Tetragonal Ta7NbMo4 from first principles

This crystal was modelled from Ta2Mo (P4/mmm) by replacing 12.5% of the Ta by Nb in an ordered pattern.

How was it computed?
The geometry is from r2SCAN (500 eV cutoff) under symmetry constraints. Values from the hybrid HSE03 and PBEsol follow a separate relaxation.

Computing times, on virtual CPUs of a shared AMD EPYC server
Method | k-points | One run
r2SCAN | 7×7×7 | 93 s on 1 CPU
PBEsol | 7×7×7 | 62 s on 1 CPU
HSE03 | 7×7×7 | 44 s on 16 CPUs
One run is the wall time to compute the 12-atom cell from scratch, at fixed geometry with those k-points, plus any analysis of its bands, orbitals and charges, which differs between methods.

HSE03 tends to make a metal's bands too wide and its moments too large, so a GGA is often nearer to measurement. HSE03 is the screened hybrid HSE with about the range that was first printed for it, which is shorter than HSE06's. The density of states is a broadened average over interpolated bands, and can be 20% or more from the value at the Fermi level itself.

Where are the atoms?
The crystal is tetragonal (I4/mmm). Its primitive cell in fractional coordinates:
a, b, c = 4.575, 4.575, 10.329 Å; α, β, γ = 102.8°, 102.8°, 90°
Mo 0.0828 0.5828 0.1655
Mo 0.5828 0.0828 0.1655
Mo 0.4172 0.9172 0.8345
Mo 0.9172 0.4172 0.8345
Nb 0 0 0
Ta 0.5 0.5 0
Ta 0.25 0.75 0.5
Ta 0.75 0.25 0.5
Ta 0.1619 0.1619 0.3239
Ta 0.6615 0.6615 0.323
Ta 0.3385 0.3385 0.677
Ta 0.8381 0.8381 0.6761

What is known of its stability?
At 0 K, r2SCAN finds no imaginary vibration at the zone centre. Its r2SCAN energy of mixing from Ta2Mo and Nb2Mo in the P4/mmm structure is +5 meV/atom.

What does the calculation predict?
Formation energy (eV/atom): r2SCAN gives −0.127, PBEsol gives −0.121
Volume per atom (Å³): r2SCAN gives 17.11, HSE03 gives 17.06, PBEsol gives 16.76
Bulk modulus (GPa): PBEsol gives 228
Density of states within 0.4 eV of E_F (states/eV per atom): r2SCAN gives 0.91, HSE03 gives 0.82, PBEsol gives 0.92
Shear modulus (GPa): PBEsol gives 70

It has no band gap in r2SCAN, and the states at the Fermi level are mainly Ta d and Mo d. It has none in HSE03 either. The machine-learned potential SevenNet-l3i5 disagrees on the shear modulus, giving 33 GPa.